Relaxed structures: CuScO2

In CuScO2, every Sc atom was replaced by Al or In. Each began in the structure of CuScO2, and the atoms and the lattice relaxed within its symmetry.

CuInO2 (P63/mmc), held on the lattice of CuScO2, relaxed in PBEsol (VASP):
{"group": "P6_3/mmc", "cell": {"a": 3.207, "c": 11.32}, "sites": [["Cu", "2c", "1/3", "2/3", 0.25], ["In", "2a", 0, 0, 0], ["O", "4f", "1/3", "2/3", 0.0927]]}
